Relaxed structures: ZrNbGe2Sb2

In ZrNbGe2Sb2, every Ge atom was replaced by Si, Ga or Sn. Each began in the structure of ZrNbGe2Sb2, and the atoms and the lattice relaxed within its symmetry.

ZrNbGe2Sb2 (P4mm), relaxed in rev-vdW-DF2 (VASP):
{"group": "P4mm", "cell": {"a": 3.775, "c": 8.462}, "sites": [["Ge", "2c", 0, 0.5, 0.2545], ["Nb", "1b", 0.5, 0.5, 0.4947], ["Sb", "1a", 0, 0, 0.6303], ["Sb", "1b", 0.5, 0.5, 0.8546], ["Zr", "1a", 0, 0, 0.0002]]}

ZrNbGe2Sb2 (P4mm), relaxed in MS-PBEl (VASP):
{"group": "P4mm", "cell": {"a": 3.754, "c": 8.463}, "sites": [["Ge", "2c", 0, 0.5, 0.2551], ["Nb", "1b", 0.5, 0.5, 0.4946], ["Sb", "1a", 0, 0, 0.6315], ["Sb", "1b", 0.5, 0.5, 0.8519], ["Zr", "1a", 0, 0, 0.0006]]}

ZrNbGe2Sb2 (P4mm), relaxed in r2SCAN+SOC (our DFT code):
{"group": "P4mm", "cell": {"a": 3.775, "c": 8.48}, "sites": [["Ge", "2c", 0, 0.5, 0.2549], ["Nb", "1b", 0.5, 0.5, 0.4948], ["Sb", "1a", 0, 0, 0.6307], ["Sb", "1b", 0.5, 0.5, 0.8535], ["Zr", "1a", 0, 0, 0.0001]]}

ZrNbGe2Sb2 (P4mm), relaxed in HSE12 (our DFT code):
{"group": "P4mm", "cell": {"a": 3.744, "c": 8.43}, "sites": [["Ge", "2c", 0, 0.5, 0.2553], ["Nb", "1b", 0.5, 0.5, 0.4951], ["Sb", "1a", 0, 0, 0.6315], ["Sb", "1b", 0.5, 0.5, 0.8522], ["Zr", "1a", 0, 0, 0.9993]]}

ZrNbSi2Sb2 (P4mm), relaxed in r2SCAN (our DFT code):
{"group": "P4mm", "cell": {"a": 3.696, "c": 8.473}, "sites": [["Nb", "1b", 0.5, 0.5, 0.4887], ["Sb", "1a", 0, 0, 0.6301], ["Sb", "1b", 0.5, 0.5, 0.8525], ["Si", "2c", 0, 0.5, 0.2556], ["Zr", "1a", 0, 0, 0.0062]]}

ZrNbSi2Sb2 (P4mm), relaxed in rev-vdW-DF2 (VASP):
{"group": "P4mm", "cell": {"a": 3.697, "c": 8.458}, "sites": [["Nb", "1b", 0.5, 0.5, 0.4885], ["Sb", "1a", 0, 0, 0.6296], ["Sb", "1b", 0.5, 0.5, 0.8541], ["Si", "2c", 0, 0.5, 0.2552], ["Zr", "1a", 0, 0, 0.0063]]}

ZrNbSi2Sb2 (P4mm), relaxed in r2SCAN+SOC (our DFT code):
{"group": "P4mm", "cell": {"a": 3.697, "c": 8.471}, "sites": [["Nb", "1b", 0.5, 0.5, 0.4887], ["Sb", "1a", 0, 0, 0.6299], ["Sb", "1b", 0.5, 0.5, 0.8527], ["Si", "2c", 0, 0.5, 0.2556], ["Zr", "1a", 0, 0, 0.0062]]}

ZrNbSi2Sb2 (P4mm), relaxed in HSE06 (our DFT code):
{"group": "P4mm", "cell": {"a": 3.677, "c": 8.418}, "sites": [["Nb", "1b", 0.5, 0.5, 0.4893], ["Sb", "1a", 0, 0, 0.6303], ["Sb", "1b", 0.5, 0.5, 0.8521], ["Si", "2c", 0, 0.5, 0.2559], ["Zr", "1a", 0, 0, 0.0053]]}

ZrNbGa2Sb2 (P4mm), relaxed in PBEsol (our DFT code) (doubtful: two programs disagree under PBEsol):
{"group": "P4mm", "cell": {"a": 3.76, "c": 8.441}, "sites": [["Ga", "2c", 0, 0.5, 0.2569], ["Nb", "1b", 0.5, 0.5, 0.5049], ["Sb", "1a", 0, 0, 0.6209], ["Sb", "1b", 0.5, 0.5, 0.8598], ["Zr", "1a", 0, 0, 0.9893]]}

ZrNbGa2Sb2 (P4mm), relaxed in rev-vdW-DF2 (VASP):
{"group": "P4mm", "cell": {"a": 3.801, "c": 8.477}, "sites": [["Ga", "2c", 0, 0.5, 0.2568], ["Nb", "1b", 0.5, 0.5, 0.5047], ["Sb", "1a", 0, 0, 0.6192], ["Sb", "1b", 0.5, 0.5, 0.8624], ["Zr", "1a", 0, 0, 0.9888]]}

ZrNbGa2Sb2 (P4mm), relaxed in r2SCAN+SOC (our DFT code):
{"group": "P4mm", "cell": {"a": 3.795, "c": 8.533}, "sites": [["Ga", "2c", 0, 0.5, 0.2578], ["Nb", "1b", 0.5, 0.5, 0.5047], ["Sb", "1a", 0, 0, 0.6185], ["Sb", "1b", 0.5, 0.5, 0.8612], ["Zr", "1a", 0, 0, 0.9888]]}

ZrNbGa2Sb2 (P4mm), relaxed in HSE06 (our DFT code):
{"group": "P4mm", "cell": {"a": 3.779, "c": 8.511}, "sites": [["Ga", "2c", 0, 0.5, 0.2584], ["Nb", "1b", 0.5, 0.5, 0.5058], ["Sb", "1a", 0, 0, 0.6187], ["Sb", "1b", 0.5, 0.5, 0.8603], ["Zr", "1a", 0, 0, 0.9872]]}

ZrNbSn2Sb2 (P4mm), relaxed in PBEsol (our DFT code):
{"group": "P4mm", "cell": {"a": 3.953, "c": 8.565}, "sites": [["Nb", "1b", 0.5, 0.5, 0.5101], ["Sb", "1a", 0, 0, 0.6328], ["Sb", "1b", 0.5, 0.5, 0.8544], ["Sn", "2c", 0, 0.5, 0.2541], ["Zr", "1a", 0, 0, 0.9833]]}

ZrNbSn2Sb2 (P4mm), relaxed in rev-vdW-DF2 (VASP):
{"group": "P4mm", "cell": {"a": 3.989, "c": 8.624}, "sites": [["Nb", "1b", 0.5, 0.5, 0.51], ["Sb", "1a", 0, 0, 0.632], ["Sb", "1b", 0.5, 0.5, 0.8555], ["Sn", "2c", 0, 0.5, 0.2541], ["Zr", "1a", 0, 0, 0.9832]]}

ZrNbSn2Sb2 (P4mm), relaxed in MS-PBEl (VASP):
{"group": "P4mm", "cell": {"a": 3.97, "c": 8.606}, "sites": [["Nb", "1b", 0.5, 0.5, 0.5097], ["Sb", "1a", 0, 0, 0.6328], ["Sb", "1b", 0.5, 0.5, 0.8531], ["Sn", "2c", 0, 0.5, 0.2547], ["Zr", "1a", 0, 0, 0.9837]]}

ZrNbSn2Sb2 (P4mm), relaxed in r2SCAN+SOC (our DFT code):
{"group": "P4mm", "cell": {"a": 3.99, "c": 8.652}, "sites": [["Nb", "1b", 0.5, 0.5, 0.5101], ["Sb", "1a", 0, 0, 0.6322], ["Sb", "1b", 0.5, 0.5, 0.8545], ["Sn", "2c", 0, 0.5, 0.2547], ["Zr", "1a", 0, 0, 0.9826]]}

ZrNbSn2Sb2 (P4mm), relaxed in HSE12 (our DFT code):
{"group": "P4mm", "cell": {"a": 3.958, "c": 8.603}, "sites": [["Nb", "1b", 0.5, 0.5, 0.5101], ["Sb", "1a", 0, 0, 0.6328], ["Sb", "1b", 0.5, 0.5, 0.8529], ["Sn", "2c", 0, 0.5, 0.2553], ["Zr", "1a", 0, 0, 0.9824]]}

ZrNbSn2Sb2 (P4mm), relaxed in HSE06 (our DFT code):
{"group": "P4mm", "cell": {"a": 3.965, "c": 8.61}, "sites": [["Nb", "1b", 0.5, 0.5, 0.5101], ["Sb", "1a", 0, 0, 0.6323], ["Sb", "1b", 0.5, 0.5, 0.8537], ["Sn", "2c", 0, 0.5, 0.2551], ["Zr", "1a", 0, 0, 0.9826]]}

ZrNbSn2Sb2 (P4mm), held on the lattice of ZrNbGe2Sb2, relaxed in r2SCAN (our DFT code):
{"group": "P4mm", "cell": {"a": 3.773, "c": 8.482}, "sites": [["Nb", "1b", 0.5, 0.5, 0.5101], ["Sb", "1a", 0, 0, 0.6354], ["Sb", "1b", 0.5, 0.5, 0.8516], ["Sn", "2c", 0, 0.5, 0.2537], ["Zr", "1a", 0, 0, 0.9842]]}

ZrNbSn2Sb2 (P4mm), held on the lattice of ZrNbGe2Sb2, relaxed in PBEsol (our DFT code):
{"group": "P4mm", "cell": {"a": 3.738, "c": 8.411}, "sites": [["Nb", "1b", 0.5, 0.5, 0.51], ["Sb", "1a", 0, 0, 0.6357], ["Sb", "1b", 0.5, 0.5, 0.852], ["Sn", "2c", 0, 0.5, 0.2532], ["Zr", "1a", 0, 0, 0.9847]]}

ZrNbSn2Sb2 (P4mm), held on the lattice of ZrNbGe2Sb2, relaxed in rev-vdW-DF2 (VASP):
{"group": "P4mm", "cell": {"a": 3.775, "c": 8.462}, "sites": [["Nb", "1b", 0.5, 0.5, 0.51], ["Sb", "1a", 0, 0, 0.6349], ["Sb", "1b", 0.5, 0.5, 0.853], ["Sn", "2c", 0, 0.5, 0.2532], ["Zr", "1a", 0, 0, 0.9845]]}

ZrNbSn2Sb2 (P4mm), held on the lattice of ZrNbGe2Sb2, relaxed in r2SCAN+SOC (our DFT code):
{"group": "P4mm", "cell": {"a": 3.775, "c": 8.48}, "sites": [["Nb", "1b", 0.5, 0.5, 0.5102], ["Sb", "1a", 0, 0, 0.6352], ["Sb", "1b", 0.5, 0.5, 0.8519], ["Sn", "2c", 0, 0.5, 0.2537], ["Zr", "1a", 0, 0, 0.9841]]}

ZrNbSn2Sb2 (P4mm), held on the lattice of ZrNbGe2Sb2, relaxed in HSE06 (our DFT code):
{"group": "P4mm", "cell": {"a": 3.751, "c": 8.44}, "sites": [["Nb", "1b", 0.5, 0.5, 0.5101], ["Sb", "1a", 0, 0, 0.6352], ["Sb", "1b", 0.5, 0.5, 0.8514], ["Sn", "2c", 0, 0.5, 0.2539], ["Zr", "1a", 0, 0, 0.9842]]}
